Relaxed structures: Ba2ZrTiO6

Biaxial strain was applied to Ba2ZrTiO6 in the (110) plane. Positive strain is tensile. The atoms and the rest of the lattice relaxed, so that the only stress is the imposed one.

Ba2ZrTiO6 (P4mm), -1.5% biaxial strain in the (110) plane, relaxed in PBE (VASP):
{"group": "Cmm2", "cell": {"a": 5.783, "b": 5.928, "c": 8.121}, "sites": [["Ba", "2b", 0, 0.5, 0.2761], ["Ba", "2b", 0, 0.5, 0.7962], ["O", "2a", 0, 0, 0.2745], ["O", "2a", 0, 0, 0.7973], ["O", "4c", 0.25, 0.25, 0.036], ["O", "4c", 0.25, 0.25, 0.5358], ["Ti", "2a", 0, 0, 0.0362], ["Zr", "2a", 0, 0, 0.5362]]}

Ba2ZrTiO6 (P4mm), +1.5% biaxial strain in the (110) plane, relaxed in PBE (VASP):
{"group": "Cmm2", "cell": {"a": 5.817, "b": 5.959, "c": 8.368}, "sites": [["Ba", "2b", 0, 0.5, 0.1962], ["Ba", "2b", 0, 0.5, 0.7189], ["O", "2a", 0, 0, 0.2081], ["O", "2a", 0, 0, 0.7319], ["O", "4c", 0.25, 0.25, 0.4719], ["O", "4c", 0.25, 0.25, 0.9655], ["Ti", "2a", 0, 0, 0.9555], ["Zr", "2a", 0, 0, 0.4545]]}

Ba2ZrTiO6 (P4mm), +3% biaxial strain in the (110) plane, relaxed in PBE (VASP):
{"group": "Cmm2", "cell": {"a": 5.768, "b": 6.047, "c": 8.492}, "sites": [["Ba", "2b", 0, 0.5, 0.1922], ["Ba", "2b", 0, 0.5, 0.7162], ["O", "2a", 0, 0, 0.2113], ["O", "2a", 0, 0, 0.7354], ["O", "4c", 0.25, 0.25, 0.4746], ["O", "4c", 0.25, 0.25, 0.9661], ["Ti", "2a", 0, 0, 0.9525], ["Zr", "2a", 0, 0, 0.451]]}

Ba2ZrTiO6 (P4mm), +3% biaxial strain in the (110) plane, other dimensions held, relaxed in PBE (VASP):
{"group": "Cmm2", "cell": {"a": 5.871, "b": 6.047, "c": 8.492}, "sites": [["Ba", "2b", 0, 0.5, 0.1915], ["Ba", "2b", 0, 0.5, 0.7153], ["O", "2a", 0, 0, 0.2122], ["O", "2a", 0, 0, 0.7359], ["O", "4c", 0.25, 0.25, 0.4747], ["O", "4c", 0.25, 0.25, 0.9662], ["Ti", "2a", 0, 0, 0.9522], ["Zr", "2a", 0, 0, 0.451]]}
